Relaxed structures: Ca2Pt3PdGe4

In Ca2Pt3PdGe4, one Ge atom in 12 (site 2 of 3) was replaced by Sb or Bi. All runs used one cell of 30 atoms, in which the atoms and the lattice relaxed.

Ca2Pt3PdGe4 (C222), relaxed in PBEsol:
{"group": "C222", "cell": {"a": 6.014, "b": 6.027, "c": 10.189}, "sites": [["Ca", "4k", 0.25, 0.25, 0.2516], ["Ge", "2c", 0, 0.5, 0.5], ["Ge", "2d", 0, 0, 0.5], ["Ge", "4k", 0.25, 0.25, 0.8695], ["Pd", "2a", 0, 0, 0], ["Pt", "2b", 0, 0.5, 0], ["Pt", "4k", 0.25, 0.25, 0.6296]]}

Sb substituting for Ge (site 2 of 3) in Ca2Pt3PdGe4 (C222), 1 in 12, relaxed in PBEsol:
{"group": "C222", "cell": {"a": 6.077, "b": 18.182, "c": 10.207}, "sites": [["Ca", "4k", 0.25, 0.25, 0.7515], ["Ca", "8l", 0.2476, 0.4155, 0.2473], ["Ge", "2c", 0, 0.5, 0.5], ["Ge", "4h", 0, 0.1689, 0.5], ["Ge", "4h", 0, 0.3306, 0.5], ["Ge", "4k", 0.25, 0.25, 0.1273], ["Ge", "8l", 0.2485, 0.083, 0.8723], ["Pd", "2a", 0, 0, 0], ["Pd", "4g", 0, 0.3344, 0], ["Pt", "2b", 0, 0.5, 0], ["Pt", "4g", 0, 0.1673, 0], ["Pt", "4k", 0.25, 0.25, 0.3667], ["Pt", "8l", 0.2386, 0.4119, 0.6338], ["Sb", "2d", 0, 0, 0.5]]}

Sb substituting for Ge (site 2 of 3) in Ca2Pt3PdGe4 (C222), 1 in 12, relaxed in r2SCAN:
{"group": "C222", "cell": {"a": 6.187, "b": 18.455, "c": 10.049}, "sites": [["Ca", "4k", 0.25, 0.25, 0.7504], ["Ca", "8l", 0.2463, 0.4152, 0.2483], ["Ge", "2c", 0, 0.5, 0.5], ["Ge", "4h", 0, 0.1689, 0.5], ["Ge", "4h", 0, 0.3305, 0.5], ["Ge", "4k", 0.25, 0.25, 0.1248], ["Ge", "8l", 0.2483, 0.0831, 0.8745], ["Pd", "2a", 0, 0, 0], ["Pd", "4g", 0, 0.3346, 0], ["Pt", "2b", 0, 0.5, 0], ["Pt", "4g", 0, 0.1674, 0], ["Pt", "4k", 0.25, 0.25, 0.3695], ["Pt", "8l", 0.2388, 0.4119, 0.6306], ["Sb", "2d", 0, 0, 0.5]]}

Bi substituting for Ge (site 2 of 3) in Ca2Pt3PdGe4 (C222), 1 in 12, relaxed in PBEsol:
{"group": "C222", "cell": {"a": 6.08, "b": 18.239, "c": 10.266}, "sites": [["Bi", "2d", 0, 0, 0.5], ["Ca", "4k", 0.25, 0.25, 0.7535], ["Ca", "8l", 0.2481, 0.4149, 0.2445], ["Ge", "2c", 0, 0.5, 0.5], ["Ge", "4h", 0, 0.1688, 0.5], ["Ge", "4h", 0, 0.3288, 0.5], ["Ge", "4k", 0.25, 0.25, 0.127], ["Ge", "8l", 0.247, 0.083, 0.8738], ["Pd", "2a", 0, 0, 0], ["Pd", "4g", 0, 0.3349, 0], ["Pt", "2b", 0, 0.5, 0], ["Pt", "4g", 0, 0.1684, 0], ["Pt", "4k", 0.25, 0.25, 0.3654], ["Pt", "8l", 0.2281, 0.4086, 0.6384]]}

Bi substituting for Ge (site 2 of 3) in Ca2Pt3PdGe4 (C222), 1 in 12, relaxed in r2SCAN:
{"group": "C222", "cell": {"a": 6.193, "b": 18.51, "c": 10.106}, "sites": [["Bi", "2d", 0, 0, 0.5], ["Ca", "4k", 0.25, 0.25, 0.7528], ["Ca", "8l", 0.2463, 0.4146, 0.2459], ["Ge", "2c", 0, 0.5, 0.5], ["Ge", "4h", 0, 0.169, 0.5], ["Ge", "4h", 0, 0.3282, 0.5], ["Ge", "4k", 0.25, 0.25, 0.1239], ["Ge", "8l", 0.2463, 0.0829, 0.8757], ["Pd", "2a", 0, 0, 0], ["Pd", "4g", 0, 0.3358, 0], ["Pt", "2b", 0, 0.5, 0], ["Pt", "4g", 0, 0.1686, 0], ["Pt", "4k", 0.25, 0.25, 0.3672], ["Pt", "8l", 0.2284, 0.4084, 0.6353]]}
